Relaxed structures: Ag2Al

In Ag2Al, every Ag atom was replaced by Cu or Au. Each began in the structure of Ag2Al, and the atoms and the lattice relaxed within its symmetry.

Ag2Al (C2/m), relaxed in SG4 (VASP):
{"group": "C2/m", "cell": {"a": 10.305, "b": 2.928, "c": 6.737, "beta": 107.06}, "sites": [["Ag", "4i", 0.0346, 0, 0.3147], ["Ag", "4i", 0.1415, 0.5, 0.0329], ["Al", "4i", 0.1906, 0.5, 0.6453]]}

Ag2Al (C2/m), relaxed in HSE06 (our DFT code):
{"group": "C2/m", "cell": {"a": 10.583, "b": 2.914, "c": 6.854, "beta": 106.61}, "sites": [["Ag", "4i", 0.0339, 0, 0.3169], ["Ag", "4i", 0.1407, 0.5, 0.0319], ["Al", "4i", 0.1942, 0.5, 0.6458]]}

Cu2Al (C2/m), relaxed in r2SCAN (our DFT code):
{"group": "C2/m", "cell": {"a": 9.244, "b": 2.847, "c": 5.999, "beta": 108.62}, "sites": [["Al", "4i", 0.1733, 0.5, 0.629], ["Cu", "4i", 0.0284, 0, 0.2818], ["Cu", "4i", 0.1484, 0.5, 0.0432]]}

Cu2Al (C2/m), relaxed in PBEsol (our DFT code):
{"group": "C2/m", "cell": {"a": 9.239, "b": 2.822, "c": 6.017, "beta": 108.53}, "sites": [["Al", "4i", 0.1747, 0.5, 0.6333], ["Cu", "4i", 0.0307, 0, 0.2858], ["Cu", "4i", 0.1461, 0.5, 0.0398]]}

Cu2Al (C2/m), relaxed in SG4 (VASP):
{"group": "C2/m", "cell": {"a": 9.259, "b": 2.824, "c": 6.026, "beta": 108.52}, "sites": [["Al", "4i", 0.1748, 0.5, 0.6323], ["Cu", "4i", 0.03, 0, 0.2849], ["Cu", "4i", 0.1464, 0.5, 0.0401]]}

Au2Al (C2/m), relaxed in r2SCAN (our DFT code):
{"group": "C2/m", "cell": {"a": 10.122, "b": 3.432, "c": 6.305, "beta": 110.4}, "sites": [["Al", "4i", 0.1763, 0.5, 0.6378], ["Au", "4i", 0.0596, 0, 0.3252], ["Au", "4i", 0.144, 0.5, 0.0227]]}

Au2Al (C2/m), relaxed in PBEsol (our DFT code):
{"group": "C2/m", "cell": {"a": 10.056, "b": 3.274, "c": 6.455, "beta": 110.38}, "sites": [["Al", "4i", 0.1756, 0.5, 0.6473], ["Au", "4i", 0.0551, 0, 0.3251], ["Au", "4i", 0.1449, 0.5, 0.0329]]}

Au2Al (C2/m), relaxed in SG4 (VASP) (doubtful: it relaxed to a cell whose proportions differ from the given one's by over 8%):
{"group": "C2/m", "cell": {"a": 10.125, "b": 3.193, "c": 6.502, "beta": 110.04}, "sites": [["Al", "4i", 0.1774, 0.5, 0.6481], ["Au", "4i", 0.0535, 0, 0.3248], ["Au", "4i", 0.1439, 0.5, 0.0316]]}

Au2Al (C2/m), relaxed in HSE06 (our DFT code):
{"group": "C2/m", "cell": {"a": 10.1, "b": 3.292, "c": 6.51, "beta": 110.27}, "sites": [["Al", "4i", 0.1754, 0.5, 0.6459], ["Au", "4i", 0.055, 0, 0.3259], ["Au", "4i", 0.145, 0.5, 0.0324]]}

Cu2Al (C2/m), held on the lattice of Ag2Al, relaxed in r2SCAN (our DFT code):
{"group": "C2/m", "cell": {"a": 10.386, "b": 2.945, "c": 6.783, "beta": 106.61}, "sites": [["Al", "4i", 0.1835, 0.5, 0.6605], ["Cu", "4i", 0.0373, 0, 0.3108], ["Cu", "4i", 0.1372, 0.5, 0.037]]}

Cu2Al (C2/m), held on the lattice of Ag2Al, relaxed in PBEsol (our DFT code):
{"group": "C2/m", "cell": {"a": 10.287, "b": 2.943, "c": 6.732, "beta": 107.31}, "sites": [["Al", "4i", 0.179, 0.5, 0.6588], ["Cu", "4i", 0.0391, 0, 0.3033], ["Cu", "4i", 0.1362, 0.5, 0.0347]]}

Cu2Al (C2/m), held on the lattice of Ag2Al, relaxed in SG4 (VASP):
{"group": "C2/m", "cell": {"a": 10.306, "b": 2.928, "c": 6.738, "beta": 107.07}, "sites": [["Al", "4i", 0.1812, 0.5, 0.6574], ["Cu", "4i", 0.0378, 0, 0.3039], ["Cu", "4i", 0.1366, 0.5, 0.0333]]}
